Computed properties of Cs2PbBrI3 (Immm)

The starting structure is a calculated one from the Alexandria database (agm004759933).

How was it computed?
Structure relaxed by r2SCAN in our DFT code. Also run on that structure: the hybrid HSE06 (our DFT code). Relaxed separately: PBEsol (our DFT code) and the machine-learned potential SevenNet-l3i5+D3(BJ).

Computing times, on virtual CPUs of a shared AMD EPYC server
Method | k-points | One run
r2SCAN (our DFT code) | 5×5×5 | 64 s on 1 CPU
PBEsol (our DFT code) | 5×5×5 | 43 s on 1 CPU
SCAN (GPAW) | 5×5×5 | not given
MGGAC (VASP) | 5×5×5 | not given
HSE06 (our DFT code) | 3×3×3 | 33 s on 2 CPUs
SevenNet-l3i5+D3(BJ) | n/a | under 1 s on 1 CPU
One run is the wall time to compute the 7-atom cell from scratch, at fixed geometry with those k-points, plus any analysis of its bands, orbitals and charges, which differs between methods.

Spin-orbit coupling is left out of the properties listed below, though the crystal holds I and Pb. The formation energy's elemental references include the Br2 molecule and the I2 molecule.

Where are the atoms?
Orthorhombic, Immm (No. 71), with a = 5.934 Å, b = 6.259 Å, c = 19.473 Å
Br 2b (1/2, 0, 0)
I 2d (0, 1/2, 0), 4i (0, 0, 0.1655)
Cs 4i (0, 0, 0.3624)
Pb 2a (0, 0, 0)

Cs has 7 I at 3.83 to 4.35 Å; Pb has 2 Br at 2.97 and 4 I at 3.13 to 3.22 Å.

What does the calculation predict?
Band gap (eV): r2SCAN gives 2.25, HSE06 gives 2.47, PBEsol gives 1.77
Formation energy (eV/atom): r2SCAN gives −1.561, PBEsol gives −1.390, SevenNet-l3i5+D3(BJ) gives −1.471
Volume per atom (Å³): r2SCAN gives 51.66, PBEsol gives 49.30, SevenNet-l3i5+D3(BJ) gives 50.60
Harmonic-mean electron mass (m_e): r2SCAN gives 0.217, PBEsol gives 0.199
Harmonic-mean hole mass (m_e): r2SCAN gives 0.31, PBEsol gives 0.26
Long-wavelength refractive index: r2SCAN gives 1.93, PBEsol gives 2.07

In r2SCAN the gap is direct; the valence edge is mainly I p, Pb s and Br p; the conduction edge is mainly Pb p.

What is known of its stability?
At 0 K, r2SCAN finds a vibration that is very soft or unstable.